Fe3Au5 (P2/m)

This crystal was modelled from Fe3Ni5 (P2/m; itself made from Ni by substitution) by replacing Ni by Au.

How was it computed?
Structure relaxed by LDA in the program VASP. Relaxed separately: the machine-learned potential PET-OMat-S.

Computing times, on virtual CPUs of a shared server
Method | k-points | One run
LDA (VASP) | 9×16×5 | 3.2 min on 12 CPUs
PET-OMat-S | n/a | under 1 s on 1 CPU
One run is the wall time to compute the 8-atom cell from scratch, at fixed geometry with those k-points, plus any analysis of its bands, orbitals and charges, which differs between methods.

A machine-learned potential finds that this structure, once disturbed, distorts and gains at least 9 meV per atom. The density of states is a broadened average over interpolated bands, and can be 20% or more from the value at the Fermi level itself. The spins were started parallel, and another order may lie lower.

Where are the atoms?
data_Fe3Au5
_symmetry_space_group_name_H-M 'P2/m'
_symmetry_Int_Tables_number 10
_cell_length_a 4.724
_cell_length_b 2.825
_cell_length_c 9.087
_cell_angle_alpha 90
_cell_angle_beta 101.19
_cell_angle_gamma 90
loop_
_atom_site_label
_atom_site_fract_x
_atom_site_fract_y
_atom_site_fract_z
Fe1 0 0 0.5
Fe2 0.2262 0.5 0.7258
Au1 0.2483 0 0.2542
Au2 0.5 0 0
Au3 0 0.5 0
Au4 0.5 0.5 0.5

What does the calculation predict?
Property | LDA | PET-OMat-S
Formation energy (eV/atom) | 0.246 | 0.184
Spin moment per atom (μB) | 1.04 | n/a
Volume per atom (Å³) | 14.87 | 16.09
Bulk modulus (GPa) | n/a | 131
Density of states within 0.4 eV of E_F (states/eV per atom) | 0.80 | n/a

It has no band gap in LDA, and the states at the Fermi level are mainly Fe d. The force field EAM disagrees on the bulk modulus, giving 165 GPa.

What is known of its stability?
At 0 K, PET-OMat-S finds it unstable, with imaginary vibration in a supercell of 64 atoms (down to 40i cm⁻¹). In LDA it is unstable against its elements.